Relaxed structures: CaBi2ZrO6

In CaBi2ZrO6, every Ca atom was replaced by Mg, Sr or Ba. Each began in the structure of CaBi2ZrO6, and the atoms and the lattice relaxed within its symmetry.

CaBi2ZrO6 (R-3), relaxed in r2SCAN (our DFT code):
{"group": "R-3", "cell": {"a": 6.056, "c": 14.465}, "sites": [["Bi", "6c", 0, 0, 0.2881], ["Ca", "3a", 0, 0, 0], ["O", "18f", 0.0369, 0.2802, 0.5955], ["Zr", "3b", 0, 0, 0.5]]}

CaBi2ZrO6 (R-3), relaxed in SCAN+rVV10 (VASP):
{"group": "R-3", "cell": {"a": 6.033, "c": 14.391}, "sites": [["Bi", "6c", 0, 0, 0.2858], ["Ca", "3a", 0, 0, 0], ["O", "18f", 0.0359, 0.282, 0.5947], ["Zr", "3b", 0, 0, 0.5]]}

CaBi2ZrO6 (R-3), relaxed in LDA (SIESTA):
{"group": "R-3", "cell": {"a": 5.965, "c": 14.232}, "sites": [["Bi", "6c", 0, 0, 0.2817], ["Ca", "3a", 0, 0, 0], ["O", "18f", 0.0394, 0.287, 0.5937], ["Zr", "3b", 0, 0, 0.5]]}

MgBi2ZrO6 (R-3), relaxed in PBEsol (our DFT code):
{"group": "R-3", "cell": {"a": 5.737, "c": 14.266}, "sites": [["Bi", "6c", 0, 0, 0.2818], ["Mg", "3a", 0, 0, 0], ["O", "18f", 0.0249, 0.4251, 0.2606], ["Zr", "3b", 0, 0, 0.5]]}

MgBi2ZrO6 (R-3), relaxed in optB88-vdW (VASP):
{"group": "R-3", "cell": {"a": 5.766, "c": 14.303}, "sites": [["Bi", "6c", 0, 0, 0.2786], ["Mg", "3a", 0, 0, 0], ["O", "18f", 0.0212, 0.4229, 0.2596], ["Zr", "3b", 0, 0, 0.5]]}

MgBi2ZrO6 (R-3), relaxed in SCAN+rVV10 (VASP):
{"group": "R-3", "cell": {"a": 5.72, "c": 14.233}, "sites": [["Bi", "6c", 0, 0, 0.2801], ["Mg", "3a", 0, 0, 0], ["O", "18f", 0.0226, 0.4253, 0.2606], ["Zr", "3b", 0, 0, 0.5]]}

MgBi2ZrO6 (R-3), relaxed in LDA (SIESTA):
{"group": "R-3", "cell": {"a": 5.704, "c": 14.002}, "sites": [["Bi", "6c", 0, 0, 0.2754], ["Mg", "3a", 0, 0, 0], ["O", "18f", 0.0204, 0.4243, 0.2596], ["Zr", "3b", 0, 0, 0.5]]}

SrBi2ZrO6 (R-3), relaxed in PBEsol (our DFT code):
{"group": "R-3", "cell": {"a": 6.187, "c": 14.566}, "sites": [["Bi", "6c", 0, 0, 0.2908], ["O", "18f", 0.0203, 0.2682, 0.5944], ["Sr", "3a", 0, 0, 0], ["Zr", "3b", 0, 0, 0.5]]}

SrBi2ZrO6 (R-3), relaxed in optB88-vdW (VASP):
{"group": "R-3", "cell": {"a": 6.229, "c": 14.651}, "sites": [["Bi", "6c", 0, 0, 0.2887], ["O", "18f", 0.0193, 0.2694, 0.5935], ["Sr", "3a", 0, 0, 0], ["Zr", "3b", 0, 0, 0.5]]}

SrBi2ZrO6 (R-3), relaxed in SCAN+rVV10 (VASP):
{"group": "R-3", "cell": {"a": 6.204, "c": 14.493}, "sites": [["Bi", "6c", 0, 0, 0.2889], ["O", "18f", 0.0194, 0.2672, 0.5947], ["Sr", "3a", 0, 0, 0], ["Zr", "3b", 0, 0, 0.5]]}

SrBi2ZrO6 (R-3), relaxed in LDA (SIESTA):
{"group": "R-3", "cell": {"a": 6.13, "c": 14.377}, "sites": [["Bi", "6c", 0, 0, 0.2853], ["O", "18f", 0.0213, 0.2719, 0.5935], ["Sr", "3a", 0, 0, 0], ["Zr", "3b", 0, 0, 0.5]]}

BaBi2ZrO6 (R-3), relaxed in PBEsol (our DFT code):
{"group": "R-3", "cell": {"a": 6.357, "c": 14.737}, "sites": [["Ba", "3a", 0, 0, 0], ["Bi", "6c", 0, 0, 0.2946], ["O", "18f", 0.0042, 0.2536, 0.5938], ["Zr", "3b", 0, 0, 0.5]]}

BaBi2ZrO6 (R-3), relaxed in optB88-vdW (VASP):
{"group": "R-3", "cell": {"a": 6.396, "c": 14.8}, "sites": [["Ba", "3a", 0, 0, 0], ["Bi", "6c", 0, 0, 0.2922], ["O", "18f", 0.0029, 0.2547, 0.593], ["Zr", "3b", 0, 0, 0.5]]}

BaBi2ZrO6 (R-3), relaxed in SCAN+rVV10 (VASP):
{"group": "R-3", "cell": {"a": 6.378, "c": 14.643}, "sites": [["Ba", "3a", 0, 0, 0], ["Bi", "6c", 0, 0, 0.2927], ["O", "18f", 0.0032, 0.2524, 0.5943], ["Zr", "3b", 0, 0, 0.5]]}

BaBi2ZrO6 (R-3), relaxed in LDA (SIESTA):
{"group": "R-3", "cell": {"a": 6.293, "c": 14.558}, "sites": [["Ba", "3a", 0, 0, 0], ["Bi", "6c", 0, 0, 0.289], ["O", "18f", 0.0029, 0.2566, 0.5928], ["Zr", "3b", 0, 0, 0.5]]}

SrBi2ZrO6 (R-3), held on the lattice of CaBi2ZrO6, relaxed in r2SCAN (our DFT code):
{"group": "R-3", "cell": {"a": 6.057, "c": 14.465}, "sites": [["Bi", "6c", 0, 0, 0.2868], ["O", "18f", 0.0199, 0.2712, 0.5942], ["Sr", "3a", 0, 0, 0], ["Zr", "3b", 0, 0, 0.5]]}

SrBi2ZrO6 (R-3), held on the lattice of CaBi2ZrO6, relaxed in PBEsol (our DFT code):
{"group": "R-3", "cell": {"a": 6.017, "c": 14.438}, "sites": [["Bi", "6c", 0, 0, 0.2863], ["O", "18f", 0.0204, 0.2739, 0.5931], ["Sr", "3a", 0, 0, 0], ["Zr", "3b", 0, 0, 0.5]]}

SrBi2ZrO6 (R-3), held on the lattice of CaBi2ZrO6, relaxed in optB88-vdW (VASP):
{"group": "R-3", "cell": {"a": 6.055, "c": 14.522}, "sites": [["Bi", "6c", 0, 0, 0.2839], ["O", "18f", 0.0197, 0.2755, 0.592], ["Sr", "3a", 0, 0, 0], ["Zr", "3b", 0, 0, 0.5]]}

SrBi2ZrO6 (R-3), held on the lattice of CaBi2ZrO6, relaxed in SCAN+rVV10 (VASP):
{"group": "R-3", "cell": {"a": 6.033, "c": 14.391}, "sites": [["Bi", "6c", 0, 0, 0.2845], ["O", "18f", 0.0192, 0.2728, 0.5934], ["Sr", "3a", 0, 0, 0], ["Zr", "3b", 0, 0, 0.5]]}

SrBi2ZrO6 (R-3), held on the lattice of CaBi2ZrO6, relaxed in LDA (SIESTA):
{"group": "R-3", "cell": {"a": 5.965, "c": 14.232}, "sites": [["Bi", "6c", 0, 0, 0.2811], ["O", "18f", 0.0236, 0.2773, 0.5926], ["Sr", "3a", 0, 0, 0], ["Zr", "3b", 0, 0, 0.5]]}
